Relaxed structures: Sb2S2Se

In Sb2S2Se, every Sb atom was replaced by Sc, As or In. Each began in the structure of Sb2S2Se, and the atoms and the lattice relaxed within its symmetry.

Sb2S2Se (R-3m), relaxed in LDA (our DFT code):
{"group": "R-3m", "cell": {"a": 3.899, "c": 26.97}, "sites": [["S", "6c", 0, 0, 0.2107], ["Sb", "6c", 0, 0, 0.4036], ["Se", "3a", 0, 0, 0]]}

Sb2S2Se (R-3m), relaxed in r2SCAN+rVV10+SOC (our DFT code):
{"group": "R-3m", "cell": {"a": 3.937, "c": 28.238}, "sites": [["S", "6c", 0, 0, 0.2154], ["Sb", "6c", 0, 0, 0.4015], ["Se", "3a", 0, 0, 0]]}

Sb2S2Se (R-3m), relaxed in vdW-DF-cx (SIESTA):
{"group": "R-3m", "cell": {"a": 3.985, "c": 27.351}, "sites": [["S", "6c", 0, 0, 0.2098], ["Sb", "6c", 0, 0, 0.4041], ["Se", "3a", 0, 0, 0]]}

Sc2S2Se (R-3m), relaxed in rVV10 (VASP):
{"group": "R-3m", "cell": {"a": 3.815, "c": 27.162}, "sites": [["S", "6c", 0, 0, 0.2221], ["Sc", "6c", 0, 0, 0.4011], ["Se", "3a", 0, 0, 0]]}

Sc2S2Se (R-3m), relaxed in LDA (our DFT code):
{"group": "R-3m", "cell": {"a": 3.704, "c": 26.457}, "sites": [["S", "6c", 0, 0, 0.2217], ["Sc", "6c", 0, 0, 0.4002], ["Se", "3a", 0, 0, 0]]}

Sc2S2Se (R-3m), relaxed in r2SCAN+rVV10+SOC (our DFT code):
{"group": "R-3m", "cell": {"a": 3.78, "c": 27.172}, "sites": [["S", "6c", 0, 0, 0.2236], ["Sc", "6c", 0, 0, 0.3999], ["Se", "3a", 0, 0, 0]]}

Sc2S2Se (R-3m), relaxed in vdW-DF-cx (SIESTA):
{"group": "R-3m", "cell": {"a": 3.758, "c": 26.963}, "sites": [["S", "6c", 0, 0, 0.2221], ["Sc", "6c", 0, 0, 0.4003], ["Se", "3a", 0, 0, 0]]}

As2S2Se (R-3m), unstable to distortion according to a learned potential, relaxed in rVV10 (VASP):
{"group": "R-3m", "cell": {"a": 3.763, "c": 27.243}, "sites": [["As", "6c", 0, 0, 0.4012], ["S", "6c", 0, 0, 0.216], ["Se", "3a", 0, 0, 0]]}

As2S2Se (R-3m), unstable to distortion according to a learned potential, relaxed in LDA (our DFT code):
{"group": "R-3m", "cell": {"a": 3.631, "c": 26.184}, "sites": [["As", "6c", 0, 0, 0.4009], ["S", "6c", 0, 0, 0.2149], ["Se", "3a", 0, 0, 0]]}

As2S2Se (R-3m), unstable to distortion according to a learned potential, relaxed in r2SCAN+rVV10+SOC (our DFT code):
{"group": "R-3m", "cell": {"a": 3.665, "c": 27.434}, "sites": [["As", "6c", 0, 0, 0.3988], ["S", "6c", 0, 0, 0.2192], ["Se", "3a", 0, 0, 0]]}

As2S2Se (R-3m), unstable to distortion according to a learned potential, relaxed in vdW-DF-cx (SIESTA):
{"group": "R-3m", "cell": {"a": 3.73, "c": 26.657}, "sites": [["As", "6c", 0, 0, 0.4018], ["S", "6c", 0, 0, 0.2136], ["Se", "3a", 0, 0, 0]]}

In2S2Se (R-3m), relaxed in LDA (our DFT code):
{"group": "R-3m", "cell": {"a": 3.819, "c": 26.068}, "sites": [["In", "6c", 0, 0, 0.4042], ["S", "6c", 0, 0, 0.2163], ["Se", "3a", 0, 0, 0]]}

In2S2Se (R-3m), relaxed in r2SCAN+rVV10+SOC (our DFT code):
{"group": "R-3m", "cell": {"a": 3.854, "c": 27.203}, "sites": [["In", "6c", 0, 0, 0.4025], ["S", "6c", 0, 0, 0.2201], ["Se", "3a", 0, 0, 0]]}

In2S2Se (R-3m), relaxed in vdW-DF-cx (SIESTA):
{"group": "R-3m", "cell": {"a": 3.892, "c": 26.576}, "sites": [["In", "6c", 0, 0, 0.4045], ["S", "6c", 0, 0, 0.2159], ["Se", "3a", 0, 0, 0]]}

As2S2Se (R-3m), held on the lattice of Sb2S2Se, relaxed in HSE06+D3 (VASP):
{"group": "R-3m", "cell": {"a": 3.907, "c": 28.76}, "sites": [["As", "6c", 0, 0, 0.3933], ["S", "6c", 0, 0, 0.2314], ["Se", "3a", 0, 0, 0]]}

As2S2Se (R-3m), held on the lattice of Sb2S2Se, relaxed in LDA (our DFT code):
{"group": "R-3m", "cell": {"a": 3.899, "c": 26.976}, "sites": [["As", "6c", 0, 0, 0.3967], ["S", "6c", 0, 0, 0.2246], ["Se", "3a", 0, 0, 0]]}

As2S2Se (R-3m), held on the lattice of Sb2S2Se, relaxed in r2SCAN+rVV10+SOC (our DFT code):
{"group": "R-3m", "cell": {"a": 3.937, "c": 28.239}, "sites": [["As", "6c", 0, 0, 0.395], ["S", "6c", 0, 0, 0.2281], ["Se", "3a", 0, 0, 0]]}

As2S2Se (R-3m), held on the lattice of Sb2S2Se, relaxed in vdW-DF-cx (SIESTA):
{"group": "R-3m", "cell": {"a": 3.985, "c": 27.355}, "sites": [["As", "6c", 0, 0, 0.3983], ["S", "6c", 0, 0, 0.2219], ["Se", "3a", 0, 0, 0]]}
